Relaxed structures: Ce2ZrO6

The crystal structure of Ce2ZrO6 was changed from Immm to P-3m1 or I4/mmm. The composition was held, and the atoms and the lattice relaxed within each structure's symmetry.

Ce2ZrO6 (P-3m1), relaxed in PBE (VASP):
{"group": "P-3m1", "cell": {"a": 3.801, "c": 9.193}, "sites": [["Ce", "2d", "1/3", "2/3", 0.6753], ["O", "2c", 0, 0, 0.2347], ["O", "2d", "1/3", "2/3", 0.4121], ["O", "2d", "1/3", "2/3", 0.9297], ["Zr", "1a", 0, 0, 0]]}

Ce2ZrO6 (I4/mmm), unstable to distortion according to a learned potential, relaxed in PBE (VASP):
{"group": "I4/mmm", "cell": {"a": 3.775, "c": 16.109}, "sites": [["Ce", "4e", 0, 0, 0.3359], ["O", "4d", 0, 0.5, 0.25], ["O", "8g", 0, 0.5, 0.0777], ["Zr", "2a", 0, 0, 0]]}
